Relaxed structures: YNbO4

In YNbO4, one Y atom in 4 was replaced by Ca, Ti or Zr. All runs used one cell of 24 atoms, in which the atoms and the lattice relaxed.

Ca substituting for Y in YNbO4 (P2/c), 1 in 4, spin-polarized, relaxed in r2SCAN:
24
Lattice="5.0932 -4.8749 0.4114 -0.2209 5.0861 5.4605 -0.6775 -5.1081 5.4022" pbc="T T T"
Y 3.761 -2.385 1.722
O 0.372 1.28 2.324
O 1.913 -1.178 2.446
O 2.748 -3.696 3.383
O 4.321 -6.108 3.521
Y 0.876 -2.499 4.116
Nb 3.422 -4.931 4.612
Nb 3.619 0.15 4.639
O 2.113 -6.222 5.315
O 2.264 -1.06 5.31
O 4.338 -8.757 5.493
O 4.648 -3.725 5.502
O -0.137 3.917 5.729
O -0.413 -1.221 5.78
O 1.856 -3.829 5.878
O 2.118 1.309 5.994
Nb 0.561 -5.055 6.621
Nb 0.786 0.042 6.687
Ca 3.311 -2.396 7.163
O -0.064 1.234 7.814
O 1.44 -1.154 7.933
O 2.233 -3.776 8.822
O 3.809 -6.189 8.935
Y 0.442 -2.514 9.549

Ti substituting for Y in YNbO4 (P2/c), 1 in 4, spin-polarized, relaxed in r2SCAN:
24
Lattice="4.9461 -4.7995 0.3994 -0.2098 5.032 5.5356 -0.7008 -5.0543 5.4747" pbc="T T T"
Y 3.649 -2.342 1.776
O 0.4 1.287 2.317
O 1.821 -1.174 2.429
O 2.583 -3.665 3.448
O 4.025 -6.128 3.586
Y 0.799 -2.45 4.131
Nb 3.276 -4.818 4.729
Nb 3.532 0.123 4.76
O -0.242 1.05 5.02
O -0.592 -3.922 5.127
O 2.01 -0.948 5.203
O 1.845 -6.063 5.325
O -0.528 -1.207 5.881
O 2.15 1.305 6.108
O 2.021 -3.719 6.162
O 4.534 -0.983 6.376
Nb 0.508 -4.996 6.662
Nb 0.756 0.048 6.665
Ti 3.17 -2.354 7.573
O -0.185 1.336 7.694
O 1.515 -1.245 7.829
O 2.28 -3.617 8.99
O 3.725 -6.08 9.081
Y 0.428 -2.499 9.643

Ti substituting for Y in YNbO4 (P2/c), 1 in 4, spin-polarized, relaxed in PBEsol:
24
Lattice="4.9125 -4.7687 0.3967 -0.198 5.0105 5.4991 -0.7064 -5.0326 5.4368" pbc="T T T"
Y 3.628 -2.324 1.758
O 0.41 1.291 2.312
O 1.799 -1.173 2.422
O 2.56 -3.644 3.408
O 3.961 -6.117 3.546
Y 0.782 -2.436 4.097
Nb 3.246 -4.777 4.711
Nb 3.518 0.117 4.743
O -0.224 1.049 4.986
O -0.591 -3.9 5.105
O 1.985 -0.942 5.165
O 1.818 -6.037 5.3
O -0.528 -1.21 5.82
O 2.148 1.313 6.047
O 2.028 -3.698 6.125
O 4.488 -0.968 6.334
Nb 0.497 -4.972 6.608
Nb 0.754 0.05 6.608
Ti 3.147 -2.336 7.57
O -0.181 1.339 7.649
O 1.506 -1.243 7.783
O 2.298 -3.571 8.919
O 3.703 -6.044 9.003
Y 0.432 -2.487 9.573

Zr substituting for Y in YNbO4 (P2/c), 1 in 4, spin-polarized, relaxed in r2SCAN:
24
Lattice="4.9998 -4.8448 0.4037 -0.1983 5.0755 5.3686 -0.6847 -5.0971 5.3079" pbc="T T T"
Y 3.697 -2.365 1.682
O 0.321 1.242 2.354
O 1.919 -1.13 2.481
O 2.59 -3.756 3.266
O 4.124 -6.149 3.382
Y 0.834 -2.467 4.045
Nb 3.321 -4.901 4.543
Nb 3.598 0.16 4.576
O 1.963 -6.133 5.221
O 2.355 -1.163 5.275
O 4.339 -8.784 5.412
O 4.431 -3.582 5.442
O -0.431 -1.214 5.593
O 2.128 1.312 5.809
O -0.217 3.842 5.76
O 1.891 -3.745 5.919
Nb 0.532 -5.039 6.548
Nb 0.775 0.047 6.59
Zr 3.254 -2.376 7.046
O -0.137 1.456 7.575
O 1.513 -1.366 7.705
O 2.311 -3.684 8.612
O 3.844 -6.077 8.74
Y 0.449 -2.526 9.388

Zr substituting for Y in YNbO4 (P2/c), 1 in 4, spin-polarized, relaxed in PBEsol:
24
Lattice="4.9542 -4.7954 0.4 -0.1764 5.0464 5.3419 -0.7019 -5.0678 5.278" pbc="T T T"
Y 3.668 -2.335 1.681
O 0.336 1.252 2.355
O 1.891 -1.131 2.479
O 2.584 -3.693 3.237
O 4.068 -6.133 3.353
Y 0.831 -2.457 4.022
Nb 3.286 -4.858 4.517
Nb 3.578 0.176 4.551
O 1.929 -6.098 5.197
O 2.308 -1.141 5.261
O 4.279 -8.701 5.386
O 4.422 -3.544 5.431
O -0.421 -1.19 5.564
O -0.215 3.816 5.72
O 2.11 1.298 5.779
O 1.882 -3.708 5.878
Nb 0.51 -5.005 6.498
Nb 0.773 0.052 6.527
Zr 3.227 -2.346 7.006
O -0.119 1.389 7.549
O 1.486 -1.289 7.676
O 2.295 -3.612 8.558
O 3.779 -6.052 8.678
Y 0.425 -2.496 9.335
